Relaxed structures from a DFT study of interstitial Si in HfO2 (Pca21)

They can include metastable forms and reference structures, such as a clean host or a free molecule. Learned potentials proposed many of the starting structures, and made any amorphous part.

A periodic cell (Hf32O64Si, charge -4), relaxed in DD-RSH-CAM:
97
Lattice="10.4923 0 0 5.2462 -10.0601 0 5.2462 0 -10.1175" pbc="T T T"
Hf 15.933 -8.92 -10.069
Hf 13.316 -6.143 -10.067
Hf 10.584 -3.813 -10.1
Hf 15.905 -3.848 -10.072
Hf 13.289 -1.22 -10.08
Hf 7.989 -1.041 -10.096
Hf 10.034 -8.57 -9.795
O 11.852 -5.21 -8.852
O 9.201 -4.874 -8.875
O 14.569 -9.947 -8.802
O 17.117 -5.265 -8.834
O 14.498 -4.851 -8.79
O 11.874 -0.223 -8.841
O 19.638 -10.007 -8.695
O 6.624 -0.585 -8.583
O 8.641 -7.343 -8.52
O 11.176 -2.887 -8.286
O 8.604 -2.254 -8.275
O 13.791 -2.248 -8.29
O 16.419 -7.941 -8.218
O 5.847 -3.004 -8.168
O 10.997 -7.983 -7.977
O 13.743 -7.11 -7.991
Hf 12.81 -8.921 -7.629
Hf 10.314 -6.135 -7.59
Hf 12.932 -3.894 -7.556
Hf 7.644 -3.848 -7.582
Hf 18.124 -8.944 -7.535
Hf 15.523 -6.245 -7.546
Hf 5.078 -1.226 -7.469
Hf 10.273 -1.228 -7.544
O 11.646 -0.185 -6.354
O 14.256 -9.884 -6.297
O 6.449 -5.226 -6.308
O 11.671 -5.207 -6.323
O 9.059 -4.82 -6.329
O 14.314 -4.83 -6.274
O 8.995 -9.884 -6.232
O 6.361 -0.157 -6.178
O 9.737 -7.146 -5.959
O 17.597 -7.858 -5.862
O 12.365 -2.857 -5.784
O 7.144 -2.833 -5.777
O 15.057 -7.172 -5.687
O 4.51 -2.232 -5.727
O 9.763 -2.169 -5.713
O 12.335 -7.876 -5.597
Hf 15.883 -8.906 -5.067
Hf 8.063 -6.24 -5.091
Hf 13.29 -6.224 -5.024
Hf 5.423 -3.888 -5.034
Hf 10.659 -3.869 -4.999
Hf 13.286 -1.216 -4.991
Hf 7.986 -1.145 -5.008
Hf 10.533 -8.743 -4.926
O 8.94 -7.66 -3.853
O 11.884 -0.14 -3.91
O 6.706 -5.218 -3.808
O 11.992 -5.122 -3.847
O 9.279 -4.946 -3.776
O 14.601 -4.886 -3.772
O 4.108 -0.027 -3.792
O 14.533 -9.87 -3.747
O 6.688 -0.156 -3.712
O 6.02 -7.851 -3.337
O 5.99 -2.873 -3.256
O 3.354 -2.263 -3.254
O 13.849 -7.206 -3.227
O 11.169 -2.85 -3.24
O 8.568 -2.203 -3.215
O 11.228 -7.888 -3.055
Hf 7.747 -8.859 -2.583
Hf 12.968 -8.882 -2.485
Hf 5.139 -6.202 -2.546
Hf 7.707 -3.898 -2.492
Hf 12.905 -3.842 -2.485
Hf 5.134 -1.188 -2.481
Hf 10.365 -1.152 -2.471
Hf 10.06 -6.35 -2.358
O 8.137 -6.754 -1.949
O 1.57 -0.645 -1.597
O 9.349 -9.761 -1.331
O 11.666 -5.255 -1.307
O 6.355 -5.091 -1.253
O 3.793 -4.757 -1.271
O 14.398 -9.835 -1.184
O 9.165 -4.644 -1.208
O 6.58 -0.242 -1.224
O 4.416 -7.028 -0.812
O 7.133 -2.855 -0.69
O 4.509 -2.122 -0.701
O 9.813 -2.114 -0.657
O 12.471 -7.948 -0.647
O 1.913 -2.967 -0.571
O 9.998 -7.051 -0.359
Si 7.196 -8.473 -0.152
Hf 13.175 -6.111 -0.073

A periodic cell (Hf32O64Si, charge +3, net moment 1 μB), relaxed in DD-RSH-CAM:
97
Lattice="10.4923 0 0 5.2462 -10.0601 0 5.2462 0 -10.1175" pbc="T T T"
Hf 10.717 -8.867 -10.076
Hf 10.647 -3.848 -10.115
Hf 13.447 -1.214 -10.071
Si 13.832 -8.495 -10.028
Hf 8.216 -1.32 -10.003
Hf 16.319 -8.972 -9.945
O 12.788 -9.58 -9.156
O 9.956 -0.402 -9.048
O 17.789 -9.92 -8.861
O 15.154 -0.202 -8.944
O 11.869 -5.211 -8.823
O 17.129 -5.245 -8.842
O 14.495 -4.86 -8.85
O 9.259 -4.839 -8.839
O 13.796 -7.354 -8.647
O 8.618 -7.252 -8.432
O 5.988 -2.854 -8.371
O 11.209 -2.889 -8.354
O 13.826 -2.25 -8.26
O 11.205 -7.872 -8.227
O 16.492 -7.849 -8.203
O 8.531 -2.229 -8.227
Hf 10.258 -6.217 -7.579
Hf 15.55 -6.188 -7.609
Hf 7.658 -3.923 -7.561
Hf 12.883 -3.867 -7.538
Hf 5.05 -1.391 -7.391
Hf 10.363 -1.365 -7.398
Hf 18.26 -8.683 -7.315
Hf 12.954 -8.635 -7.229
O 14.258 -9.986 -6.371
O 6.418 -0.108 -6.431
O 9.016 -9.99 -6.296
O 6.369 -5.253 -6.307
O 11.63 -5.231 -6.282
O 9.007 -4.904 -6.281
O 14.277 -4.9 -6.306
O 11.635 -0.126 -6.336
O 14.647 -7.423 -6.101
O 9.493 -7.386 -5.945
O 6.975 -2.817 -5.862
O 12.227 -2.803 -5.859
O 4.376 -2.281 -5.67
O 9.626 -2.288 -5.692
O 12.155 -7.779 -5.623
O 17.431 -7.81 -5.647
Hf 15.763 -8.912 -5.083
Hf 7.95 -1.224 -5.06
Hf 10.526 -8.921 -5.034
Hf 7.978 -6.188 -4.966
Hf 13.207 -6.146 -4.979
Hf 5.362 -3.911 -5.003
Hf 10.592 -3.906 -4.975
Hf 13.174 -1.227 -5.022
O 6.546 -0.21 -3.857
O 9.164 -9.888 -3.755
O 14.422 -9.885 -3.822
O 6.602 -5.193 -3.763
O 9.239 -4.897 -3.757
O 14.461 -4.855 -3.775
O 11.773 -0.203 -3.846
O 11.848 -5.221 -3.744
O 5.892 -7.897 -3.252
O 8.553 -7.234 -3.257
O 13.836 -7.244 -3.328
O 5.932 -2.837 -3.261
O 11.183 -2.844 -3.256
O 8.524 -2.156 -3.262
O 11.124 -7.934 -3.247
O 3.276 -2.156 -3.231
Hf 7.596 -8.935 -2.653
Hf 12.912 -8.926 -2.556
Hf 10.308 -6.272 -2.476
Hf 5.027 -6.223 -2.505
Hf 7.681 -3.796 -2.511
Hf 12.908 -3.831 -2.485
Hf 5.075 -1.183 -2.548
Hf 10.289 -1.143 -2.518
O 14.33 -9.845 -1.254
O 6.438 -5.189 -1.27
O 3.823 -4.859 -1.268
O 9.106 -4.802 -1.29
O 6.513 -0.262 -1.289
O 1.182 -0.118 -1.292
O 8.972 -9.701 -1.153
O 11.675 -5.214 -1.247
O 12.433 -7.788 -0.876
O 4.517 -2.228 -0.846
O 9.801 -2.227 -0.81
O 7.287 -7.799 -0.732
O 9.687 -7.267 -0.672
O 4.596 -7.194 -0.72
O 1.931 -2.874 -0.691
O 7.188 -2.896 -0.671
Hf 13.297 -6.188 -0.018
Hf 7.98 -5.904 -0.041
Hf 10.689 -3.846 -0.012

A periodic cell (Hf32O64Si, charge +1, net moment 1 μB), relaxed in HSE06:
97
Lattice="10.4923 0 0 5.2462 -10.0601 0 5.2462 0 -10.1175" pbc="T T T"
Hf 10.603 -8.817 -10.059
Hf 13.266 -6.273 -10.107
Hf 13.354 -1.182 -10.067
Hf 6.6 -1.611 -9.902
O 14.723 -9.972 -8.963
O 17.122 -5.262 -8.872
O 11.908 -5.202 -8.877
O 9.284 -4.808 -8.878
O 19.7 -9.73 -8.792
O 14.5 -4.894 -8.846
O 11.972 -0.203 -8.841
O 6.578 -0.022 -8.665
O 5.945 -2.852 -8.351
O 16.464 -7.9 -8.294
O 11.218 -7.773 -8.319
O 13.849 -7.244 -8.313
O 8.57 -7.141 -8.292
O 11.212 -2.887 -8.299
O 13.824 -2.161 -8.268
O 8.563 -2.156 -8.23
Hf 18.194 -8.865 -7.571
Hf 10.309 -6.157 -7.58
Hf 15.58 -6.223 -7.566
Hf 12.96 -3.862 -7.582
Hf 7.718 -3.847 -7.599
Hf 12.917 -8.819 -7.492
Hf 10.374 -1.219 -7.544
Hf 4.991 -1.095 -7.51
O 14.339 -9.87 -6.382
O 9.058 -9.861 -6.273
O 6.472 -5.225 -6.334
O 11.728 -5.216 -6.339
O 9.088 -4.814 -6.325
O 14.352 -4.844 -6.331
O 11.718 -0.189 -6.301
O 6.448 -0.18 -6.241
O 7.149 -7.876 -5.763
O 9.791 -7.183 -5.763
O 15.018 -7.216 -5.789
O 7.157 -2.87 -5.788
O 12.412 -2.872 -5.777
O 12.386 -7.879 -5.739
O 4.53 -2.176 -5.721
O 9.811 -2.148 -5.721
Hf 15.922 -8.883 -5.067
Hf 8.037 -6.2 -5.069
Hf 13.298 -6.192 -5.054
Hf 5.427 -3.867 -5.067
Hf 10.671 -3.871 -5.056
Hf 8.03 -1.177 -5.104
Hf 10.634 -8.882 -5.02
Hf 13.283 -1.206 -5.011
O 9.273 -9.897 -3.78
O 14.503 -9.86 -3.835
O 6.656 -5.238 -3.804
O 11.884 -5.245 -3.828
O 9.27 -4.857 -3.804
O 14.526 -4.855 -3.82
O 6.674 -0.213 -3.788
O 11.887 -0.214 -3.777
O 8.567 -7.256 -3.259
O 11.237 -2.874 -3.264
O 8.569 -2.178 -3.264
O 11.214 -7.955 -3.208
O 5.963 -7.915 -3.246
O 13.837 -7.196 -3.248
O 5.969 -2.902 -3.229
O 3.366 -2.183 -3.185
Hf 10.31 -6.272 -2.588
Hf 5.1 -6.199 -2.555
Hf 12.969 -3.9 -2.564
Hf 5.182 -1.155 -2.598
Hf 10.29 -1.184 -2.625
Hf 7.672 -8.916 -2.503
Hf 13.001 -8.917 -2.528
Hf 7.717 -3.876 -2.538
O 14.344 -9.935 -1.262
O 9.28 -9.799 -1.301
O 11.747 -5.442 -1.338
O 6.508 -5.252 -1.275
O 9.084 -4.928 -1.302
O 3.932 -4.812 -1.3
O 1.069 -0.16 -1.277
O 6.55 -0.199 -1.274
O 9.968 -2.294 -0.77
O 7.18 -7.953 -0.709
O 12.542 -7.917 -0.689
O 4.571 -7.162 -0.735
O 9.823 -7.184 -0.691
O 12.438 -3.263 -0.698
O 7.264 -2.896 -0.702
O 4.746 -2.041 -0.64
Hf 10.612 -4.183 -0.089
Si 3.664 -0.893 -0.096
Hf 10.84 -8.804 -0.021
Hf 13.339 -6.16 -0.013
Hf 5.486 -3.887 -0.004
